Crystal record: CsKPtF6 (F-43m)

This crystal was built from CsKNiF6 (F-43m; itself made from K2NiF6 by substitution) by replacing Ni by Pt.

The geometry is from PBEsol (GPAW, 600 eV cutoff) under symmetry constraints. Single-point runs followed with G0W0@PBEsol (VASP). Values from the machine-learned potential PET-OMAD-S+D3(BJ) follow a separate relaxation.

Computing times, on virtual CPUs of a shared server
Method | k-points | One run
PBEsol (GPAW) | 6×6×6 | 3.5 min on 2 CPUs
SCAN (GPAW) | 6×6×6 | 5.1 min on 8 CPUs
HSEsol (VASP) | 3×3×3 | not given
G0W0@PBEsol (VASP) | 3×3×3 | not given
PET-OMAD-S+D3(BJ) | n/a | under 1 s on 1 CPU
One run is the wall time to compute the 9-atom cell from scratch, at fixed geometry with those k-points, plus any analysis of its bands, orbitals and charges, which differs between methods.

The G0W0@PBEsol k-mesh misses a band edge, which was reached by a step of 0.12 eV along the PBEsol bands. Spin-orbit coupling is left out of the properties listed below, though the crystal holds Pt.

The crystal is cubic (F-43m). Its primitive cell in POSCAR format:
CsKPtF6
1.0
0 4.3576 4.3576
4.3576 0 4.3576
4.3576 4.3576 0
F K Pt Cs
6 1 1 1
Direct
0.7771 0.7771 0.2229
0.7771 0.2229 0.7771
0.2229 0.7771 0.2229
0.2229 0.2229 0.7771
0.2229 0.7771 0.7771
0.7771 0.2229 0.2229
0.75 0.75 0.75
0 0 0
0.25 0.25 0.25

Pt has 6 F at 1.94 Å.

Band gap (eV): PBEsol gives 2.77, G0W0@PBEsol gives 6.87
Formation energy (eV/atom): PBEsol gives −2.159
Volume per atom (Å³): PBEsol gives 18.39, PET-OMAD-S+D3(BJ) gives 17.38
Bulk modulus (GPa): PBEsol gives 17, PET-OMAD-S+D3(BJ) gives 20
Harmonic-mean electron mass (m_e): PBEsol gives 2.276
Shear modulus (GPa): PBEsol gives 8, PET-OMAD-S+D3(BJ) gives 8

In PBEsol the gap is direct; the valence edge is mainly Pt d and F p; the conduction edge is mainly Pt d and F p. Local-orbital PBE in the program CP2K disagrees on the volume per atom, giving 20.29 Å³.

At 0 K, PBEsol finds no imaginary vibration at the zone centre.